Cubic BaPt4Ag from first principles

BaPt4Ag was built from CaPt4Ag (F-43m) by replacing Ca by Ba.

Method
We optimised the atoms and lattice with plane-wave PBEsol in our DFT code, keeping the symmetry. We then ran PBEsol+SOC (VASP) on the result. For comparison we relaxed it with the hybrid HSE06 (our DFT code) and the machine-learned potential PET-OMat-S.

Computing times, on virtual CPUs of a shared AMD EPYC server
Method | k-points | One run
PBEsol (our DFT code) | 8×8×8 | 20 s on 1 CPU
PBEsol+SOC (VASP) | 8×8×8 | not given
MN15-L (VASP) | 8×8×8 | not given
r2SCAN (VASP) | 8×8×8 | not given
HISS (our DFT code) | 7×7×7 | 44 s on 6 CPUs
HSE06 (our DFT code) | 7×7×7 | 50 s on 6 CPUs
PET-OMat-S | n/a | under 1 s on 1 CPU
One run is the wall time to compute the 6-atom cell from scratch, at fixed geometry with those k-points, plus any analysis of its bands, orbitals and charges, which differs between methods.

HSE06 tends to make a metal's bands too wide and its moments too large, so a GGA is often nearer to measurement. The density of states is a broadened average over interpolated bands, and can be 20% or more from the value at the Fermi level itself.

Structure
The crystal is cubic (F-43m). Its primitive cell in POSCAR format:
BaPt4Ag
1.0
0 3.8318 3.8318
3.8318 0 3.8318
3.8318 3.8318 0
Ba Ag Pt
1 1 4
Direct
0 0 0
0.75 0.75 0.75
0.3754 0.8738 0.3754
0.3754 0.3754 0.8738
0.3754 0.3754 0.3754
0.8738 0.3754 0.3754

Properties
Property | PBEsol | HSE06 | PBEsol+SOC | PET-OMat-S
Formation energy (eV/atom) | −0.342 | −0.457 | n/a | −0.353
Volume per atom (Å³) | 18.75 | 19.23 | n/a | 19.83
Bulk modulus (GPa) | 151 | n/a | n/a | 119
Density of states at E_F (states/eV per atom) | 0.54 | 0.39 | 0.44 | n/a
Shear modulus (GPa) | 48 | n/a | n/a | 23
Debye temperature from elasticity (K) | 225 | n/a | n/a | 158
Highest phonon at Γ (cm⁻¹) | 212 | n/a | n/a | 188

It has no band gap in PBEsol, and the states at the Fermi level are mainly Pt d. It has none in HISS or HSE06 either.

Stability
At 0 K, PBEsol finds no imaginary vibration at the zone centre.